Computed properties of Ru2CuAl5 (Pmm2)

This crystal was modelled from Ni2CuAl5 (Pm; itself made from Al by substitution) by replacing Ni by Ru.

How was it computed?
We optimised the atoms and lattice with plane-wave PBEsol in VASP, keeping the symmetry.

Computing times, on virtual CPUs of a shared server
Method | k-points | One run
PBEsol (VASP) | 8×12×4 | 2 min on 2 CPUs
rSCAN (VASP) | 8×12×4 | 3.1 min on 8 CPUs
One run is the wall time to compute the 8-atom cell from scratch, at fixed geometry with those k-points, plus any analysis of its bands, orbitals and charges, which differs between methods.

The cell's proportions changed by 30% as it relaxed. The density of states is a broadened average over interpolated bands, and can be 20% or more from the value at the Fermi level itself.

Where are the atoms?
The crystal is orthorhombic, Pmm2 (No. 25), with a = 3.106 Å, b = 4.109 Å, c = 8.594 Å. Its sites are Al 1a (0, 0, 0.971), 1c (1/2, 0, 0.233), 1c (1/2, 0, 0.718), 1b (0, 1/2, 0.269), 1d (1/2, 1/2, 0.531); Ru 1a (0, 0, 0.470), 1b (0, 1/2, 0.769); Cu 1d (1/2, 1/2, 0.037).

What does the calculation predict?
Formation energy (eV/atom): PBEsol gives −0.422
Volume per atom (Å³): PBEsol gives 13.71
Density of states at E_F (states/eV per atom): PBEsol gives 0.29

It has no band gap in PBEsol, and the states at the Fermi level are mainly Ru d. The machine-learned potential SevenNet-0 has no result, as it relaxes the parent to another structure.